Relaxed structures: HfNb2N3

In HfNb2N3, every Nb atom was replaced by Ta or W. Each began in the structure of HfNb2N3, and the atoms and the lattice relaxed within its symmetry.

HfTa2N3 (P-3m1), unstable to distortion according to a learned potential, relaxed in PBE (VASP):
{"group": "P-3m1", "cell": {"a": 3.151, "c": 7.709}, "sites": [["Hf", "1b", 0, 0, 0.5], ["N", "1a", 0, 0, 0], ["N", "2d", "1/3", "2/3", 0.6706], ["Ta", "2d", "1/3", "2/3", 0.1647]]}

HfW2N3 (P-3m1), unstable to distortion according to a learned potential, relaxed in PBE (VASP):
{"group": "P-3m1", "cell": {"a": 3.079, "c": 7.842}, "sites": [["Hf", "1b", 0, 0, 0.5], ["N", "1a", 0, 0, 0], ["N", "2d", "1/3", "2/3", 0.6655], ["W", "2d", "1/3", "2/3", 0.1781]]}

HfW2N3 (P-3m1), held on the lattice of HfNb2N3, relaxed in PBE (VASP):
{"group": "P-3m1", "cell": {"a": 3.15, "c": 7.73}, "sites": [["Hf", "1b", 0, 0, 0.5], ["N", "1a", 0, 0, 0], ["N", "2d", "1/3", "2/3", 0.6679], ["W", "2d", "1/3", "2/3", 0.1764]]}
